Relaxed structures: Mg2Co3Ga

The outermost plane of Co on both faces of a (10-10) film of Mg2Co3Ga was replaced by Fe, Cu or Ru. The film has 24 atoms in its cell. They relaxed, at the in-plane lattice that an earlier step gave it.

A (10-10) film of Mg2Co3Ga, about 8 Å thick (on the ordered crystal's own axes), spin-polarized, relaxed in PBEsol:
24
Lattice="4.8692 0 0 0 7.8426 0 0 0 20.1272" pbc="T T F"
Mg 0 0.412 6.521
Mg 0 3.509 6.521
Co 2.435 1.961 6.652
Co 1.116 5.882 7.456
Co 3.753 5.882 7.456
Ga 2.435 3.96 7.856
Ga 2.435 7.804 7.856
Co 1.153 1.961 8.603
Co 3.716 1.961 8.603
Mg 0 4.448 9.426
Mg 0 7.316 9.426
Co 2.435 5.882 9.455
Mg 2.435 0.526 10.701
Co 0 1.961 10.672
Mg 2.435 3.395 10.701
Co 1.281 5.882 11.524
Co 3.588 5.882 11.524
Ga 0 0.039 12.271
Ga 0 3.882 12.271
Co 1.319 1.961 12.671
Co 3.55 1.961 12.671
Co 0 5.882 13.476
Mg 2.435 4.334 13.607
Mg 2.435 7.43 13.607

A (10-10) film of Mg2Co3Ga, about 8 Å thick (on the ordered crystal's own axes), spin-polarized, relaxed in r2SCAN (doubtful):
24
Lattice="4.8692 0 0 0 7.8426 0 0 0 20.1272" pbc="T T F"
Mg 0 0.413 6.48
Mg 0 3.508 6.48
Co 2.435 1.961 6.56
Co 1.14 5.882 7.356
Co 3.73 5.882 7.356
Ga 2.435 3.95 7.831
Ga 2.435 7.814 7.831
Co 1.192 1.961 8.625
Co 3.677 1.961 8.625
Mg 0 4.438 9.389
Co 2.435 5.882 9.422
Mg 0 7.325 9.389
Mg 2.435 0.517 10.738
Co 0 1.961 10.705
Mg 2.435 3.404 10.738
Co 1.243 5.882 11.502
Co 3.626 5.882 11.502
Ga 0 0.029 12.297
Ga 0 3.892 12.297
Co 1.295 1.961 12.771
Co 3.574 1.961 12.771
Mg 2.435 4.334 13.648
Co 0 5.882 13.567
Mg 2.435 7.43 13.648

A (10-10) film of Mg2Co3Ga, about 8 Å thick (on the ordered crystal's own axes), with Fe for the outermost Co, spin-polarized, relaxed in PBEsol:
24
Lattice="4.8692 0 0 0 7.8426 0 0 0 20.0864" pbc="T T F"
Mg 0 0.385 6.507
Mg 0 3.536 6.507
Fe 2.435 1.961 6.596
Co 1.116 5.882 7.432
Co 3.754 5.882 7.432
Ga 2.435 3.965 7.868
Ga 2.435 7.799 7.868
Co 1.155 1.961 8.559
Co 3.714 1.961 8.559
Mg 0 4.451 9.407
Mg 0 7.313 9.407
Co 2.435 5.882 9.458
Co 0 1.961 10.629
Mg 2.435 0.53 10.68
Mg 2.435 3.391 10.68
Co 1.279 5.882 11.527
Co 3.59 5.882 11.527
Ga 0 0.044 12.219
Ga 0 3.878 12.219
Co 1.319 1.961 12.655
Co 3.55 1.961 12.655
Fe 0 5.882 13.49
Mg 2.435 4.307 13.579
Mg 2.435 7.457 13.579

A (10-10) film of Mg2Co3Ga, about 8 Å thick (on the ordered crystal's own axes), with Fe for the outermost Co, spin-polarized, relaxed in r2SCAN (doubtful):
24
Lattice="4.8692 0 0 0 7.8426 0 0 0 20.0864" pbc="T T F"
Mg 0 0.394 6.459
Fe 2.435 1.961 6.501
Mg 0 3.527 6.459
Co 1.133 5.882 7.336
Co 3.736 5.882 7.336
Ga 2.435 3.952 7.83
Ga 2.435 7.812 7.83
Co 1.192 1.961 8.591
Co 3.677 1.961 8.591
Mg 0 4.438 9.371
Co 2.435 5.882 9.42
Mg 0 7.326 9.371
Mg 2.435 0.517 10.716
Co 0 1.961 10.666
Mg 2.435 3.404 10.716
Co 1.243 5.882 11.495
Co 3.627 5.882 11.495
Ga 0 0.031 12.257
Ga 0 3.891 12.257
Co 1.301 1.961 12.751
Co 3.568 1.961 12.751
Mg 2.435 4.315 13.627
Fe 0 5.882 13.586
Mg 2.435 7.449 13.627

A (10-10) film of Mg2Co3Ga, about 8 Å thick (on the ordered crystal's own axes), with Cu for the outermost Co, spin-polarized, relaxed in PBEsol:
24
Lattice="4.8692 0 0 0 7.8426 0 0 0 20.0864" pbc="T T F"
Mg 0 0.398 6.533
Cu 2.435 1.961 6.452
Mg 0 3.523 6.533
Co 1.125 5.882 7.452
Co 3.744 5.882 7.452
Ga 2.435 3.938 7.856
Ga 2.435 7.826 7.856
Co 1.183 1.961 8.602
Co 3.686 1.961 8.602
Mg 0 4.441 9.398
Mg 0 7.323 9.398
Co 2.435 5.882 9.472
Co 0 1.961 10.614
Mg 2.435 0.52 10.688
Mg 2.435 3.401 10.688
Co 1.252 5.882 11.485
Co 3.617 5.882 11.485
Ga 0 0.017 12.23
Ga 0 3.905 12.23
Co 1.31 1.961 12.634
Co 3.559 1.961 12.634
Mg 2.435 4.319 13.553
Cu 0 5.882 13.635
Mg 2.435 7.445 13.553

A (10-10) film of Mg2Co3Ga, about 8 Å thick (on the ordered crystal's own axes), with Cu for the outermost Co, spin-polarized, relaxed in r2SCAN (doubtful):
24
Lattice="4.8692 0 0 0 7.8426 0 0 0 20.0864" pbc="T T F"
Cu 2.435 1.961 6.417
Mg 0 0.424 6.462
Mg 0 3.497 6.462
Co 1.154 5.882 7.316
Co 3.715 5.882 7.316
Ga 2.435 0.011 7.816
Ga 2.435 3.91 7.816
Co 1.206 1.961 8.657
Co 3.663 1.961 8.657
Mg 0 4.428 9.35
Co 2.435 5.882 9.385
Mg 0 7.336 9.35
Mg 2.435 0.506 10.736
Co 0 1.961 10.701
Mg 2.435 3.415 10.736
Co 1.229 5.882 11.429
Co 3.641 5.882 11.429
Ga 0 3.932 12.27
Ga 0 7.832 12.27
Co 1.28 1.961 12.77
Co 3.589 1.961 12.77
Mg 2.435 4.345 13.625
Mg 2.435 7.419 13.625
Cu 0 5.882 13.669

A (10-10) film of Mg2Co3Ga, about 8 Å thick (on the ordered crystal's own axes), with Ru for the outermost Co, spin-polarized, relaxed in PBEsol:
24
Lattice="4.8692 0 0 0 7.8426 0 0 0 20.0864" pbc="T T F"
Mg 0 0.435 6.427
Mg 0 3.486 6.427
Ru 2.435 1.961 6.453
Co 1.119 5.882 7.398
Co 3.751 5.882 7.398
Ga 2.435 3.955 7.812
Ga 2.435 7.809 7.812
Co 1.154 1.961 8.614
Co 3.715 1.961 8.614
Mg 0 4.447 9.39
Co 2.435 5.882 9.407
Mg 0 7.317 9.39
Mg 2.435 0.526 10.697
Co 0 1.961 10.68
Mg 2.435 3.396 10.697
Co 1.28 5.882 11.473
Co 3.589 5.882 11.473
Ga 0 0.034 12.274
Ga 0 3.887 12.274
Co 1.316 1.961 12.688
Co 3.553 1.961 12.688
Ru 0 5.882 13.634
Mg 2.435 4.356 13.659
Mg 2.435 7.407 13.659

A (10-10) film of Mg2Co3Ga, about 8 Å thick (on the ordered crystal's own axes), with Ru for the outermost Co, spin-polarized, relaxed in r2SCAN (doubtful):
24
Lattice="4.8692 0 0 0 7.8426 0 0 0 20.0864" pbc="T T F"
Mg 0 0.437 6.397
Ru 2.435 1.961 6.425
Mg 0 3.485 6.397
Co 1.132 5.882 7.324
Co 3.738 5.882 7.324
Ga 2.435 3.954 7.796
Ga 2.435 7.809 7.796
Co 1.178 1.961 8.609
Co 3.691 1.961 8.609
Mg 0 4.443 9.371
Co 2.435 5.882 9.385
Mg 0 7.321 9.371
Mg 2.435 0.521 10.715
Co 0 1.961 10.701
Mg 2.435 3.4 10.715
Co 1.257 5.882 11.478
Co 3.612 5.882 11.478
Ga 0 0.033 12.291
Ga 0 3.888 12.291
Co 1.303 1.961 12.763
Co 3.566 1.961 12.763
Mg 2.435 4.358 13.69
Ru 0 5.882 13.661
Mg 2.435 7.406 13.69
